Computed properties of AgNdO2 (I41/amd)

AgNdO2 was modelled from NaNdO2 (I41/amd) by replacing Na by Ag.

Our DFT code relaxed the cell in PBE, with our DFT code's soft PAW datasets, plane waves to 420 eV, Gaussian smearing of 0.1 eV. That geometry also served for PBE+D3(BJ)+U (VASP; U = 6 eV on Nd f). A copy was also relaxed with the machine-learned potential MACE-MPA-0.

Computing times, on virtual CPUs of a shared Intel Xeon (Granite Rapids) server
Method | k-points | One run
PBE (our DFT code) | 9×9×9 | 80 s on 6 CPUs
PBE+D3(BJ)+U (VASP) | 9×9×9 | not given
HSE06 (our DFT code) | 5×5×5 | 2.6 min on 4 CPUs
MACE-MPA-0 | n/a | under 1 s on 1 CPU
One run is the wall time to compute the 8-atom cell from scratch, at fixed geometry with those k-points, plus any analysis of its bands, orbitals and charges, which differs between methods.

A machine-learned potential finds that this structure, once disturbed, distorts and gains at least 37 meV per atom. The density of states is a broadened average over interpolated bands, and can be 20% or more from the value at the Fermi level itself. PBE often misses the gap of magnetic compounds like this one. PBE: Without U the 4f levels lie too near the Fermi level. PBE+D3(BJ)+U: An open 4f shell can settle in one of several states. The spins were started parallel, and another order may lie lower.

Property | PBE | PBE+D3(BJ)+U | MACE-MPA-0
Formation energy (eV/atom) | −2.032 | n/a | −2.188
Spin moment per atom (μB) | 0.74 | 0.74 | n/a
Volume per atom (Å³) | 15.98 | n/a | 16.23
Density of states at E_F (states/eV per atom) | 0.37 | 1.36 | n/a

It has no band gap in PBE, and the states at the Fermi level are mainly Nd f.

At 0 K, MACE-MPA-0 finds it unstable, with imaginary vibration at the zone centre (down to 34i cm⁻¹).

Tetragonal, I41/amd (No. 141, origin choice 1), with a = 4.675 Å, c = 11.697 Å
O 8e (0, 0, 0.2029)
Ag 4b (0, 0, 1/2)
Nd 4a (0, 0, 0)